Relaxed structures: CuNb2Se6

In a sheet of CuNb2Se6, one Se atom in 18 (site 2 of 3) was replaced by S or Sb. All runs used one cell of 27 atoms, in which the atoms and the in-plane lattice relaxed.

A sheet of CuNb2Se6, relaxed in r2SCAN:
27
Lattice="1.8197 -10.0745 0 8.307 6.7021 0 0 0 16.9204" pbc="T T F"
Se 2.622 -6.462 6.531
Se 2.015 -3.104 6.531
Se 1.409 0.254 6.531
Se 5.702 -5.905 7.073
Se 8.201 -3.72 7.114
Se 5.096 -2.547 7.073
Se 7.594 -0.362 7.114
Se 4.489 0.811 7.073
Se 6.988 2.996 7.114
Nb 4.236 -7.904 7.978
Nb 3.629 -4.546 7.978
Nb 3.023 -1.188 7.978
Cu 1.213 -6.716 8.46
Cu 0.607 -3.358 8.46
Cu 0 0 8.46
Nb 7.104 -2.184 8.942
Nb 6.498 1.174 8.942
Nb 5.891 4.532 8.942
Se 3.139 -6.368 9.806
Se 5.638 -4.183 9.847
Se 2.532 -3.01 9.806
Se 5.031 -0.825 9.847
Se 1.926 0.348 9.806
Se 4.424 2.533 9.847
Se 8.718 -3.627 10.389
Se 8.111 -0.269 10.389
Se 7.505 3.089 10.389

A sheet of CuNb2Se6, relaxed in PBEsol:
27
Lattice="1.7881 -9.8992 0 8.1005 6.5742 0 0 0 16.9204" pbc="T T F"
Se 2.545 -6.355 6.515
Se 1.949 -3.055 6.515
Se 1.353 0.244 6.515
Se 5.572 -5.808 7.093
Se 8.004 -3.665 7.068
Se 4.976 -2.509 7.093
Se 7.408 -0.366 7.068
Se 4.38 0.791 7.093
Se 6.812 2.934 7.068
Nb 4.094 -7.779 8.007
Nb 3.498 -4.479 8.007
Nb 2.902 -1.179 8.007
Cu 1.192 -6.599 8.46
Cu 0.596 -3.3 8.46
Cu 0 0 8.46
Nb 6.986 -2.145 8.913
Nb 6.39 1.154 8.913
Nb 5.794 4.454 8.913
Se 5.508 -4.116 9.827
Se 4.912 -0.816 9.827
Se 4.316 2.483 9.827
Se 3.077 -6.259 9.852
Se 2.481 -2.959 9.852
Se 1.885 0.34 9.852
Se 8.536 -3.569 10.405
Se 7.94 -0.27 10.405
Se 7.344 3.03 10.405

A sheet of CuNb2Se6, relaxed in HSE06:
27
Lattice="1.8071 -10.0044 0 8.2825 6.6614 0 0 0 16.9204" pbc="T T F"
Se 2.63 -6.412 6.526
Se 2.028 -3.077 6.526
Se 1.425 0.257 6.526
Se 5.685 -5.86 7.096
Se 8.153 -3.693 7.114
Se 5.083 -2.526 7.096
Se 7.55 -0.358 7.114
Se 4.48 0.809 7.096
Se 6.948 2.977 7.114
Nb 4.216 -7.848 7.982
Nb 3.613 -4.513 7.982
Nb 3.011 -1.178 7.982
Cu 1.205 -6.67 8.46
Cu 0.602 -3.335 8.46
Cu 0 0 8.46
Nb 7.079 -2.165 8.939
Nb 6.476 1.17 8.939
Nb 5.874 4.505 8.939
Se 3.142 -6.32 9.806
Se 5.609 -4.152 9.825
Se 2.539 -2.985 9.806
Se 5.007 -0.817 9.825
Se 1.937 0.35 9.806
Se 4.404 2.517 9.825
Se 8.664 -3.6 10.395
Se 8.062 -0.266 10.395
Se 7.46 3.069 10.395

S substituting for Se (site 2 of 3) in a sheet of CuNb2Se6, 1 in 18, relaxed in r2SCAN:
27
Lattice="1.815 -10.0481 0 8.2956 6.6864 0 0 0 16.9204" pbc="T T F"
Se 2.611 -6.473 6.526
Se 1.996 -3.071 6.526
S 1.45 0.262 6.7
Se 5.68 -5.898 7.061
Se 8.209 -3.705 7.1
Se 5.072 -2.536 7.061
Se 7.58 -0.356 7.099
Se 4.482 0.809 7.062
Se 6.977 2.986 7.099
Nb 4.22 -7.908 7.988
Nb 3.612 -4.536 7.965
Nb 3.002 -1.163 7.988
Cu 0.032 0.006 8.461
Cu 9.501 -0.017 8.452
Cu 8.895 3.34 8.452
Nb 7.097 -2.179 8.923
Nb 6.485 1.171 8.933
Nb 5.886 4.524 8.923
Se 3.125 -6.347 9.803
Se 5.625 -4.172 9.829
Se 2.522 -3.009 9.803
Se 5.022 -0.824 9.84
Se 4.417 2.528 9.84
Se 1.941 0.351 9.854
Se 8.706 -3.615 10.375
Se 8.098 -0.273 10.381
Se 7.491 3.088 10.381

S substituting for Se (site 2 of 3) in a sheet of CuNb2Se6, 1 in 18, relaxed in PBEsol:
27
Lattice="1.7834 -9.8735 0 8.0917 6.5594 0 0 0 16.9204" pbc="T T F"
Se 2.536 -6.364 6.508
Se 1.933 -3.024 6.508
S 1.393 0.252 6.685
Se 5.553 -5.801 7.081
Se 8.006 -3.652 7.056
Se 4.956 -2.497 7.081
Se 7.396 -0.361 7.055
Se 4.379 0.791 7.082
Se 6.802 2.926 7.055
Nb 4.083 -7.779 8.014
Nb 3.483 -4.469 7.993
Nb 2.887 -1.157 8.014
Cu 0.025 0.005 8.456
Cu 9.277 -0.029 8.452
Cu 8.681 3.273 8.452
Nb 6.979 -2.14 8.896
Nb 6.378 1.152 8.907
Nb 5.789 4.446 8.896
Se 3.066 -6.239 9.847
Se 5.495 -4.105 9.812
Se 2.473 -2.956 9.847
Se 4.903 -0.814 9.824
Se 4.309 2.478 9.824
Se 1.898 0.343 9.891
Se 8.528 -3.557 10.39
Se 7.929 -0.272 10.398
Se 7.333 3.029 10.398

S substituting for Se (site 2 of 3) in a sheet of CuNb2Se6, 1 in 18, relaxed in HSE06:
27
Lattice="1.8027 -9.9799 0 8.2699 6.6465 0 0 0 16.9204" pbc="T T F"
Se 2.612 -6.436 6.526
Se 1.998 -3.037 6.526
S 1.483 0.268 6.683
Se 5.659 -5.855 7.084
Se 8.152 -3.68 7.097
Se 5.056 -2.515 7.084
Se 7.536 -0.348 7.102
Se 4.482 0.81 7.085
Se 6.938 2.962 7.102
Nb 4.204 -7.858 7.993
Nb 3.594 -4.504 7.966
Nb 2.992 -1.148 7.993
Cu 0.03 0.005 8.455
Cu 9.469 -0.022 8.453
Cu 8.863 3.334 8.453
Nb 7.069 -2.166 8.918
Nb 6.465 1.168 8.935
Nb 5.865 4.502 8.918
Se 3.127 -6.296 9.8
Se 5.589 -4.143 9.81
Se 2.529 -2.988 9.8
Se 5.001 -0.816 9.818
Se 4.399 2.514 9.818
Se 1.952 0.353 9.853
Se 8.639 -3.592 10.385
Se 8.058 -0.28 10.383
Se 7.451 3.081 10.383

Sb substituting for Se (site 2 of 3) in a sheet of CuNb2Se6, 1 in 18, relaxed in r2SCAN:
27
Lattice="1.8276 -10.118 0 8.2834 6.7203 0 0 0 16.9204" pbc="T T F"
Sb 1.249 0.226 6.304
Se 2.618 -6.464 6.53
Se 2.019 -3.146 6.53
Se 4.397 0.794 7.042
Se 5.726 -5.919 7.084
Se 8.271 -3.73 7.11
Se 5.122 -2.57 7.084
Se 7.577 -0.374 7.124
Se 6.968 3.001 7.124
Nb 4.234 -7.91 7.984
Nb 3.643 -4.566 7.982
Nb 3.027 -1.226 7.984
Cu 1.226 -6.718 8.462
Cu 0.626 -3.396 8.462
Cu 10.065 -3.406 8.559
Nb 6.493 1.173 8.94
Nb 7.105 -2.204 8.963
Nb 5.885 4.551 8.963
Se 3.152 -6.379 9.817
Se 5.642 -4.205 9.83
Se 2.549 -3.039 9.817
Se 1.901 0.343 9.764
Se 5.046 -0.829 9.857
Se 4.437 2.541 9.857
Se 8.122 -0.252 10.386
Se 7.52 3.077 10.386
Se 8.651 -3.661 10.479

Sb substituting for Se (site 2 of 3) in a sheet of CuNb2Se6, 1 in 18, relaxed in PBEsol:
27
Lattice="1.7871 -9.8936 0 8.0536 6.5629 0 0 0 16.9204" pbc="T T F"
Sb 1.163 0.21 6.259
Se 2.52 -6.351 6.495
Se 1.926 -3.062 6.495
Se 8.096 -3.646 7.044
Se 5.564 -5.798 7.114
Se 4.971 -2.516 7.114
Se 7.369 -0.369 7.06
Se 4.267 0.771 7.084
Se 6.775 2.924 7.06
Nb 4.062 -7.761 8.031
Nb 3.477 -4.48 8.006
Nb 2.878 -1.202 8.031
Cu 1.197 -6.574 8.459
Cu 0.609 -3.316 8.459
Cu 9.827 -3.333 8.582
Nb 6.981 -2.151 8.915
Nb 6.366 1.15 8.906
Nb 5.787 4.457 8.915
Se 5.502 -4.114 9.801
Se 4.918 -0.823 9.835
Se 4.319 2.491 9.835
Se 3.076 -6.236 9.872
Se 2.487 -2.976 9.872
Se 1.887 0.341 9.865
Se 7.921 -0.254 10.407
Se 7.332 3.009 10.407
Se 8.437 -3.584 10.498

Sb substituting for Se (site 2 of 3) in a sheet of CuNb2Se6, 1 in 18, relaxed in HSE06:
27
Lattice="1.8137 -10.0412 0 8.2685 6.6779 0 0 0 16.9204" pbc="T T F"
Sb 1.236 0.223 6.322
Se 2.637 -6.403 6.516
Se 2.044 -3.12 6.516
Se 5.719 -5.866 7.102
Se 8.23 -3.698 7.116
Se 5.119 -2.545 7.102
Se 7.543 -0.375 7.122
Se 4.397 0.794 7.065
Se 6.935 2.991 7.122
Nb 4.22 -7.842 7.986
Nb 3.634 -4.528 7.982
Nb 3.023 -1.218 7.986
Cu 1.221 -6.666 8.457
Cu 0.625 -3.369 8.457
Cu 10.023 -3.374 8.583
Nb 6.475 1.17 8.927
Nb 7.084 -2.18 8.963
Nb 5.874 4.521 8.963
Se 3.161 -6.326 9.815
Se 5.617 -4.17 9.804
Se 2.562 -3.009 9.815
Se 5.024 -0.82 9.837
Se 1.912 0.345 9.759
Se 4.42 2.526 9.837
Se 8.074 -0.234 10.386
Se 7.482 3.044 10.386
Se 8.59 -3.633 10.499
